Relaxed structures: Co2Ni3Cu2Al7

Biaxial strain was applied to Co2Ni3Cu2Al7 in the (010) plane. Positive strain is tensile. Indices refer to the conventional cell of the ordered crystal (Amm2). The atoms and the rest of the lattice relaxed, so that the only stress is the imposed one.

Co2Ni3Cu2Al7 (Amm2), -1% biaxial strain in the (010) plane, relaxed in r2SCAN (VASP):
{"group": "Amm2", "cell": {"a": 2.82, "b": 4.099, "c": 28.365}, "sites": [["Al", "2b", 0.5, 0, 0.0709], ["Al", "2b", 0.5, 0, 0.2127], ["Al", "2b", 0.5, 0, 0.3594], ["Al", "2b", 0.5, 0, 0.4975], ["Al", "2b", 0.5, 0, 0.6455], ["Al", "2b", 0.5, 0, 0.7856], ["Al", "2b", 0.5, 0, 0.9283], ["Co", "2a", 0, 0, 0.4288], ["Co", "2a", 0, 0, 0.7148], ["Cu", "2a", 0, 0, 0.2854], ["Cu", "2a", 0, 0, 0.5716], ["Ni", "2a", 0, 0, 0.1424], ["Ni", "2a", 0, 0, 0.8578], ["Ni", "2a", 0, 0, 0.9992]]}

Co2Ni3Cu2Al7 (Amm2), -1% biaxial strain in the (010) plane, relaxed in PBEsol (VASP):
{"group": "Amm2", "cell": {"a": 2.826, "b": 4.099, "c": 28.361}, "sites": [["Al", "2b", 0.5, 0, 0.0708], ["Al", "2b", 0.5, 0, 0.2127], ["Al", "2b", 0.5, 0, 0.3596], ["Al", "2b", 0.5, 0, 0.4974], ["Al", "2b", 0.5, 0, 0.6457], ["Al", "2b", 0.5, 0, 0.7855], ["Al", "2b", 0.5, 0, 0.9283], ["Co", "2a", 0, 0, 0.4288], ["Co", "2a", 0, 0, 0.7149], ["Cu", "2a", 0, 0, 0.2857], ["Cu", "2a", 0, 0, 0.5716], ["Ni", "2a", 0, 0, 0.1421], ["Ni", "2a", 0, 0, 0.8575], ["Ni", "2a", 0, 0, 0.9994]]}

Co2Ni3Cu2Al7 (Amm2), -2% biaxial strain in the (010) plane, relaxed in r2SCAN (VASP):
{"group": "Amm2", "cell": {"a": 2.792, "b": 4.121, "c": 28.079}, "sites": [["Al", "2b", 0.5, 0, 0.0709], ["Al", "2b", 0.5, 0, 0.2127], ["Al", "2b", 0.5, 0, 0.3594], ["Al", "2b", 0.5, 0, 0.4976], ["Al", "2b", 0.5, 0, 0.6454], ["Al", "2b", 0.5, 0, 0.7856], ["Al", "2b", 0.5, 0, 0.9283], ["Co", "2a", 0, 0, 0.4288], ["Co", "2a", 0, 0, 0.7148], ["Cu", "2a", 0, 0, 0.2855], ["Cu", "2a", 0, 0, 0.5716], ["Ni", "2a", 0, 0, 0.1424], ["Ni", "2a", 0, 0, 0.8577], ["Ni", "2a", 0, 0, 0.9993]]}

Co2Ni3Cu2Al7 (Amm2), -2% biaxial strain in the (010) plane, relaxed in PBEsol (VASP):
{"group": "Amm2", "cell": {"a": 2.797, "b": 4.123, "c": 28.075}, "sites": [["Al", "2b", 0.5, 0, 0.0708], ["Al", "2b", 0.5, 0, 0.2127], ["Al", "2b", 0.5, 0, 0.3595], ["Al", "2b", 0.5, 0, 0.4975], ["Al", "2b", 0.5, 0, 0.6456], ["Al", "2b", 0.5, 0, 0.7855], ["Al", "2b", 0.5, 0, 0.9283], ["Co", "2a", 0, 0, 0.4288], ["Co", "2a", 0, 0, 0.715], ["Cu", "2a", 0, 0, 0.2857], ["Cu", "2a", 0, 0, 0.5716], ["Ni", "2a", 0, 0, 0.1421], ["Ni", "2a", 0, 0, 0.8575], ["Ni", "2a", 0, 0, 0.9994]]}

Co2Ni3Cu2Al7 (Amm2), -3% biaxial strain in the (010) plane, relaxed in r2SCAN (VASP):
{"group": "Amm2", "cell": {"a": 2.763, "b": 4.145, "c": 27.792}, "sites": [["Al", "2b", 0.5, 0, 0.0709], ["Al", "2b", 0.5, 0, 0.2127], ["Al", "2b", 0.5, 0, 0.3593], ["Al", "2b", 0.5, 0, 0.4978], ["Al", "2b", 0.5, 0, 0.6454], ["Al", "2b", 0.5, 0, 0.7856], ["Al", "2b", 0.5, 0, 0.9283], ["Co", "2a", 0, 0, 0.4288], ["Co", "2a", 0, 0, 0.7149], ["Cu", "2a", 0, 0, 0.2855], ["Cu", "2a", 0, 0, 0.5716], ["Ni", "2a", 0, 0, 0.1423], ["Ni", "2a", 0, 0, 0.8577], ["Ni", "2a", 0, 0, 0.9993]]}

Co2Ni3Cu2Al7 (Amm2), -3% biaxial strain in the (010) plane, relaxed in PBEsol (VASP):
{"group": "Amm2", "cell": {"a": 2.768, "b": 4.147, "c": 27.788}, "sites": [["Al", "2b", 0.5, 0, 0.0708], ["Al", "2b", 0.5, 0, 0.2127], ["Al", "2b", 0.5, 0, 0.3594], ["Al", "2b", 0.5, 0, 0.4977], ["Al", "2b", 0.5, 0, 0.6455], ["Al", "2b", 0.5, 0, 0.7856], ["Al", "2b", 0.5, 0, 0.9283], ["Co", "2a", 0, 0, 0.4288], ["Co", "2a", 0, 0, 0.715], ["Cu", "2a", 0, 0, 0.2857], ["Cu", "2a", 0, 0, 0.5717], ["Ni", "2a", 0, 0, 0.1421], ["Ni", "2a", 0, 0, 0.8574], ["Ni", "2a", 0, 0, 0.9995]]}

Co2Ni3Cu2Al7 (Amm2), -3% biaxial strain in the (010) plane, other dimensions held, relaxed in r2SCAN (VASP):
{"group": "Amm2", "cell": {"a": 2.763, "b": 4.076, "c": 27.792}, "sites": [["Al", "2b", 0.5, 0, 0.0709], ["Al", "2b", 0.5, 0, 0.2128], ["Al", "2b", 0.5, 0, 0.3592], ["Al", "2b", 0.5, 0, 0.4978], ["Al", "2b", 0.5, 0, 0.6453], ["Al", "2b", 0.5, 0, 0.7856], ["Al", "2b", 0.5, 0, 0.9283], ["Co", "2a", 0, 0, 0.4288], ["Co", "2a", 0, 0, 0.7148], ["Cu", "2a", 0, 0, 0.2855], ["Cu", "2a", 0, 0, 0.5716], ["Ni", "2a", 0, 0, 0.1424], ["Ni", "2a", 0, 0, 0.8577], ["Ni", "2a", 0, 0, 0.9993]]}

Co2Ni3Cu2Al7 (Amm2), -3% biaxial strain in the (010) plane, other dimensions held, relaxed in PBEsol (VASP):
{"group": "Amm2", "cell": {"a": 2.768, "b": 4.075, "c": 27.788}, "sites": [["Al", "2b", 0.5, 0, 0.0709], ["Al", "2b", 0.5, 0, 0.2128], ["Al", "2b", 0.5, 0, 0.3593], ["Al", "2b", 0.5, 0, 0.4977], ["Al", "2b", 0.5, 0, 0.6454], ["Al", "2b", 0.5, 0, 0.7856], ["Al", "2b", 0.5, 0, 0.9283], ["Co", "2a", 0, 0, 0.4288], ["Co", "2a", 0, 0, 0.7149], ["Cu", "2a", 0, 0, 0.2857], ["Cu", "2a", 0, 0, 0.5716], ["Ni", "2a", 0, 0, 0.1422], ["Ni", "2a", 0, 0, 0.8575], ["Ni", "2a", 0, 0, 0.9995]]}
